NaFe3F10 (I-42m)

The starting structure is that of KBi3F10 (Fm-3m), with Bi replaced by Fe, and K replaced by Na.

Method
VASP relaxed the atoms and the lattice in PBE+U, with PBE PAW potentials (F, Na_pv, Fe_pv), a 520 eV cutoff, Gaussian smearing of 0.05 eV, U = 5.3 eV on Fe d and 4×4×4 k-points along the computed cell's own vectors. r2SCAN was run once at that geometry, with no U, from the same starting spins. The spins are collinear and spin–orbit coupling is left out, so no moment has an orbital part. An atom's moment is the part within a sphere round it, so the atoms' moments needn't add up to the cell's. In a test, such moments on V to Ni lay typically 0.2 to 0.4 μB from measured ordered moments. In a test, a search of spin orders like the one below ended with antiparallel spins for three in four known antiferromagnets, and with parallel ones for seven in eight ferromagnets.

Computing times, on virtual CPUs of a shared Intel Xeon server
Method | k-points | Work | Runs | Total CPU time
PBE+U (VASP) | 4×4×4 | 1 cell of 28 atoms, relaxed | 6 | 3.4 h
r2SCAN (VASP) | 4×4×4 | 1 cell of 28 atoms, fixed geometry | 1 | 1.9 h
A total includes any relaxation, mostly from another method's geometry, and further runs for band edges, spin states, other properties or references, whose cells and meshes can differ.

The relaxed crystal lies within 0.1 Å of the higher symmetry Fm-3m. In a test of crystals so near a higher symmetry, about one in twenty had stopped over 1 meV per atom short of its minimum. The PBE+U formation energy is against the pure elements, each relaxed by the same method but with no U on Fe. It includes the fitted corrections of Wang et al. (2021) that the Materials Project uses: −0.462 eV for each F and −2.256 eV for each Fe. In a test on known compounds, such values lay typically 0.05 eV per atom from measured enthalpies, and over 0.18 in one case of ten. It doesn't show whether the crystal is stable against other compounds.

Structure
The crystal is tetragonal (I-42m). Its 28-atom cell in JSON:
{"lattice_angstrom": [[0.0, 5.3122, 5.3046], [5.3046, 0.0, 5.3046], [5.3046, 5.3122, 0.0]], "species": ["F", "F", "F", "F", "F", "F", "F", "F", "F", "F", "F", "F", "F", "F", "F", "F", "F", "F", "F", "F", "Na", "Na", "Fe", "Fe", "Fe", "Fe", "Fe", "Fe"], "fractional": [[0.8336, 0.5, 0.5], [0.1702, 0.5002, 0.4998], [0.4998, 0.8298, 0.1702], [0.5, 0.1664, 0.8336], [0.5, 0.8306, 0.5], [0.1694, 0.5, 0.8306], [0.5, 0.1694, 0.5], [0.8306, 0.5, 0.1694], [0.5002, 0.4998, 0.8298], [0.5, 0.5, 0.1664], [0.1664, 0.8336, 0.5], [0.8298, 0.1702, 0.5002], [0.1146, 0.1151, 0.1144], [0.8856, 0.8849, 0.8854], [0.1151, 0.1144, 0.6559], [0.1144, 0.6559, 0.1146], [0.8849, 0.8854, 0.3441], [0.8854, 0.3441, 0.8856], [0.6559, 0.1146, 0.1151], [0.3441, 0.8856, 0.8849], [0.25, 0.25, 0.25], [0.75, 0.75, 0.75], [0.7571, 0.2429, 0.2432], [0.2432, 0.7568, 0.7571], [0.2434, 0.7566, 0.2434], [0.7566, 0.2434, 0.7566], [0.2429, 0.2432, 0.7568], [0.7568, 0.7571, 0.2429]]}

Spin moments in μB, in the same order of atoms:
PBE+U: −0.14 0.00 0.00 −0.14 0.00 0.00 0.00 0.00 0.00 0.14 0.14 0.00 0.04 −0.04 −0.04 0.04 0.04 −0.04 −0.04 0.04 0.00 0.00 4.42 4.42 4.43 −4.43 −4.42 −4.42
r2SCAN: −0.17 0.01 0.01 −0.17 0.00 0.00 0.00 0.00 −0.01 0.17 0.17 −0.01 0.05 −0.05 −0.05 0.05 0.05 −0.05 −0.05 0.05 0.00 0.00 4.26 4.26 4.28 −4.28 −4.26 −4.26

Results
Net spin moment of the 28-atom cell: PBE+U gives 0.00 μB, r2SCAN gives 0.00 μB
Formation energy: PBE+U gives −2.550 eV/atom
Volume: PBE+U gives 10.68 Å³ per atom

In PBE+U the state given has antiparallel spins that cancel, and a gap at the computed k-points. Its spins started with sizes of 5 μB on Fe. The crystal was first relaxed from a start with parallel spins, and two other patterns of signs were then tried at that geometry. The lower lay 61 meV per atom of Fe below the first state, so it was relaxed in its turn and is the one given. The first had parallel spins, with a net moment of 30.00 μB for this cell. An order that wasn't tried may lie lower. The relaxation kept the symmetry of the atoms and their starting spins. Any distortions of under 0.02 Å were then averaged out. The crystal started in the space group Fm-3m and ended in I-42m. That change may belong to this one state at 0 K, and need not be seen in a sample.